CsH2PO3Te (Cm)

This crystal was derived from KH2PO3S (Cm) by replacing S by Te, then replacing K by Cs.

PBEsol: plane-wave DFT (VASP), gave the structure
PBE0@PBE: hybrid DFT (GPAW), at the PBEsol geometry
MACE-MPA-0: machine-learned potential, relaxed for itself
r2SCAN: meta-GGA DFT (GPAW), at the PBEsol geometry

Computing times, on virtual CPUs of a shared Intel Xeon server
Method | k-points | One run
PBEsol (VASP) | 5×5×4 | not given
r2SCAN (GPAW) | 5×5×4 | 3.7 min on 2 CPUs
PBE0@PBE (GPAW) | 3×3×2 | 62 s on 2 CPUs
MACE-MPA-0 | n/a | under 1 s on 1 CPU
One run is the wall time to compute the 8-atom cell from scratch, at fixed geometry with those k-points, plus any analysis of its bands, orbitals and charges, which differs between methods.

Spin-orbit coupling is left out of the properties listed below, though the crystal holds Te. The formation energy's elemental references include orthorhombic P.

Band gap (eV): PBEsol gives 2.67, PBE0@PBE gives 4.47, r2SCAN gives 3.15
Formation energy (eV/atom): PBEsol gives −1.450, MACE-MPA-0 gives −1.505
Volume per atom (Å³): PBEsol gives 18.91, MACE-MPA-0 gives 20.64
Mean static permittivity: PBEsol gives 6.4
Bulk modulus (GPa): PBEsol gives 19, MACE-MPA-0 gives 19
Harmonic-mean electron mass (m_e): PBEsol gives 0.674, r2SCAN gives 0.820
Long-wavelength refractive index: PBEsol gives 1.82
Shear modulus (GPa): PBEsol gives 11, MACE-MPA-0 gives 9

In PBEsol the gap is nearly direct; the valence edge is mainly Te p.

At 0 K, PBEsol finds no imaginary vibration at the zone centre.

The crystal is monoclinic (Cm). Its primitive cell in POSCAR format:
CsH2PO3Te
1.0
-3.263 3.3882 -0.087
3.263 3.3882 -0.087
0 -1.8533 -6.7943
H O P Te Cs
2 3 1 1 1
Direct
0.1754 0.7895 0.8102
0.7895 0.1754 0.8102
0.8801 0.8801 0.8534
0.3599 0.7421 0.7452
0.7421 0.3599 0.7452
0.6567 0.6567 0.8687
0.5974 0.5974 0.1871
0.1647 0.1647 0.4381